Relaxed structures: Sr2LaNbO6

Biaxial strain was applied to Sr2LaNbO6 in the (001) plane. Positive strain is tensile. Indices refer to the conventional cell of the ordered crystal (Pmm2). The atoms and the rest of the lattice relaxed, so that the only stress is the imposed one.

Sr2LaNbO6 (Pmm2), -3% biaxial strain in the (001) plane, relaxed in PBEsol:
{"group": "Pmm2", "cell": {"a": 3.873, "b": 7.597, "c": 5.661}, "sites": [["La", "1c", 0.5, 0, 0.3705], ["Nb", "1d", 0.5, 0.5, 0.4017], ["O", "1a", 0, 0, 0.5587], ["O", "1b", 0, 0.5, 0.4668], ["O", "1c", 0.5, 0, 0.9738], ["O", "1d", 0.5, 0.5, 0.0737], ["O", "2h", 0.5, 0.2809, 0.5612], ["Sr", "2g", 0, 0.2359, 0.826]]}

Sr2LaNbO6 (Pmm2), -1.5% biaxial strain in the (001) plane, relaxed in PBEsol:
{"group": "Pmm2", "cell": {"a": 3.933, "b": 7.714, "c": 5.572}, "sites": [["La", "1c", 0.5, 0, 0.3712], ["Nb", "1d", 0.5, 0.5, 0.4072], ["O", "1a", 0, 0, 0.5541], ["O", "1b", 0, 0.5, 0.4757], ["O", "1c", 0.5, 0, 0.9696], ["O", "1d", 0.5, 0.5, 0.0761], ["O", "2h", 0.5, 0.2807, 0.5603], ["Sr", "2g", 0, 0.2352, 0.8226]]}

Sr2LaNbO6 (Pmm2), +1.5% biaxial strain in the (001) plane, relaxed in PBEsol:
{"group": "Pmm2", "cell": {"a": 4.053, "b": 7.949, "c": 5.358}, "sites": [["La", "1c", 0.5, 0, 0.3775], ["Nb", "1d", 0.5, 0.5, 0.415], ["O", "1a", 0, 0, 0.548], ["O", "1b", 0, 0.5, 0.4864], ["O", "1c", 0.5, 0, 0.9617], ["O", "1d", 0.5, 0.5, 0.0741], ["O", "2h", 0.5, 0.2817, 0.559], ["Sr", "2g", 0, 0.2352, 0.8194]]}

Sr2LaNbO6 (Pmm2), +3% biaxial strain in the (001) plane, relaxed in PBEsol:
{"group": "Pmm2", "cell": {"a": 4.113, "b": 8.067, "c": 5.229}, "sites": [["La", "1c", 0.5, 0, 0.3828], ["Nb", "1d", 0.5, 0.5, 0.4181], ["O", "1a", 0, 0, 0.5457], ["O", "1b", 0, 0.5, 0.4901], ["O", "1c", 0.5, 0, 0.957], ["O", "1d", 0.5, 0.5, 0.0703], ["O", "2h", 0.5, 0.2826, 0.5584], ["Sr", "2g", 0, 0.2358, 0.8194]]}

Sr2LaNbO6 (Pmm2), +3% biaxial strain in the (001) plane, other dimensions held, relaxed in PBEsol:
{"group": "Pmm2", "cell": {"a": 4.113, "b": 8.067, "c": 5.472}, "sites": [["La", "1c", 0.5, 0, 0.3708], ["Nb", "1d", 0.5, 0.5, 0.425], ["O", "1a", 0, 0, 0.5367], ["O", "1b", 0, 0.5, 0.5028], ["O", "1c", 0.5, 0, 0.9645], ["O", "1d", 0.5, 0.5, 0.0943], ["O", "2h", 0.5, 0.2808, 0.5579], ["Sr", "2g", 0, 0.2319, 0.8048]]}
